Relaxed structures: Be4CuZn

The amount of Pt in Be4CuZn was varied, by putting it in place of one Cu atom in cells of 48 and 24 atoms. In each cell the atoms and the lattice relaxed.

Pt substituting for Cu in Be4CuZn (F-43m), 12.5% Pt, relaxed in PBE (VASP):
{"group": "F-43m", "cell": {"a": 12.221}, "sites": [["Be", "16e", 0.0628, 0.0628, 0.5628], ["Be", "16e", 0.063, 0.063, 0.063], ["Be", "48h", 0.0626, 0.1875, 0.6875], ["Be", "48h", 0.0638, 0.1873, 0.1873], ["Cu", "4c", 0.25, 0.25, 0.25], ["Cu", "24f", 0, 0, 0.2508], ["Pt", "4d", 0.25, 0.25, 0.75], ["Zn", "16e", 0.1228, 0.1228, 0.8772], ["Zn", "16e", 0.1248, 0.1248, 0.3752]]}

Pt substituting for Cu in Be4CuZn (F-43m), 25% Pt, relaxed in PBE (VASP):
{"group": "P-43m", "cell": {"a": 6.126}, "sites": [["Be", "4e", 0.1262, 0.1262, 0.8738], ["Be", "12i", 0.1267, 0.375, 0.625], ["Cu", "3d", 0, 0, 0.5], ["Pt", "1b", 0.5, 0.5, 0.5], ["Zn", "4e", 0.2454, 0.2454, 0.2454]]}
